Relaxed structures: Fe2Co3Ga

One point defect at a time was put into Fe2Co3Ga: Ga-on-Fe antisite; Co vacancy (next to 6 Co and 8 Fe). The perfect cell has 24 atoms. Its lattice was held, and the atoms relaxed.

Fe2Co3Ga (P4/mmm), spin-polarized, relaxed in PBEsol (VASP):
{"group": "P4/mmm", "cell": {"a": 2.826, "c": 8.377}, "sites": [["Co", "1d", 0.5, 0.5, 0.5], ["Co", "2h", 0.5, 0.5, 0.174], ["Fe", "2g", 0, 0, 0.3347], ["Ga", "1a", 0, 0, 0]]}

A neutral Ga-on-Fe antisite in Fe2Co3Ga (P4/mmm), 24-atom cell, spin-polarized, relaxed in PBEsol (VASP):
{"group": "I4mm", "cell": {"a": 5.651, "c": 16.755}, "sites": [["Co", "8c", 0.2462, 0.2462, 0.751], ["Co", "8c", 0.2484, 0.2484, 0.586], ["Co", "8c", 0.2497, 0.2497, 0.413], ["Fe", "2a", 0, 0, 0.3326], ["Fe", "2a", 0, 0, 0.6666], ["Fe", "2a", 0, 0, 0.8331], ["Fe", "4b", 0, 0.5, 0.1669], ["Fe", "4b", 0, 0.5, 0.3332], ["Ga", "2a", 0, 0, 0.1688], ["Ga", "2a", 0, 0, 0.4999], ["Ga", "2a", 0, 0, 0.9982], ["Ga", "4b", 0, 0.5, 0.0004]]}

A neutral Co vacancy (next to 6 Co and 8 Fe) in Fe2Co3Ga (P4/mmm), 24-atom cell, spin-polarized, relaxed in PBEsol (VASP):
{"group": "I4/mmm", "cell": {"a": 5.651, "c": 16.755}, "sites": [["Co", "2a", 0, 0, 0], ["Co", "4c", 0, 0.5, 0], ["Co", "4e", 0, 0, 0.1591], ["Co", "4e", 0, 0, 0.3359], ["Co", "8g", 0, 0.5, 0.1619], ["Fe", "16m", 0.2438, 0.2438, 0.4196], ["Ga", "8f", 0.25, 0.25, 0.25]]}
